Relaxed structures: Ti2GaC

One point defect at a time was put into Ti2GaC: C vacancy; Ga vacancy; Ti-on-Ga antisite. The perfect cell has 32 atoms. Its lattice was held, and the atoms relaxed.

A neutral C vacancy in Ti2GaC (P63/mmc), 32-atom cell, relaxed in PBEsol (VASP):
{"group": "P-3m1", "cell": {"a": 6.09, "c": 13.3}, "sites": [["C", "1a", 0, 0, 0], ["C", "3e", 0, 0.5, 0], ["C", "3f", 0, 0.5, 0.5], ["Ga", "2d", "1/3", "2/3", 0.2493], ["Ga", "6i", 0.1653, 0.3306, 0.7499], ["Ti", "2d", "1/3", "2/3", 0.5857], ["Ti", "2d", "1/3", "2/3", 0.9143], ["Ti", "6i", 0.1667, 0.3333, 0.0853], ["Ti", "6i", 0.1716, 0.3431, 0.4129]]}

A neutral Ti-on-Ga antisite in Ti2GaC (P63/mmc), 32-atom cell, relaxed in PBEsol (VASP):
{"group": "P-6m2", "cell": {"a": 6.09, "c": 13.3}, "sites": [["C", "2h", "1/3", "2/3", 0.248], ["C", "6n", 0.3333, 0.1667, 0.2481], ["Ga", "1e", "2/3", "1/3", 0], ["Ga", "3j", 0.1661, 0.3323, 0], ["Ga", "3k", 0.0106, 0.5053, 0.5], ["Ti", "1b", 0, 0, 0.5], ["Ti", "2g", 0, 0, 0.1624], ["Ti", "2i", "2/3", "1/3", 0.3378], ["Ti", "6n", 0.1668, 0.3337, 0.3338], ["Ti", "6n", 0.5005, 0.001, 0.1635]]}
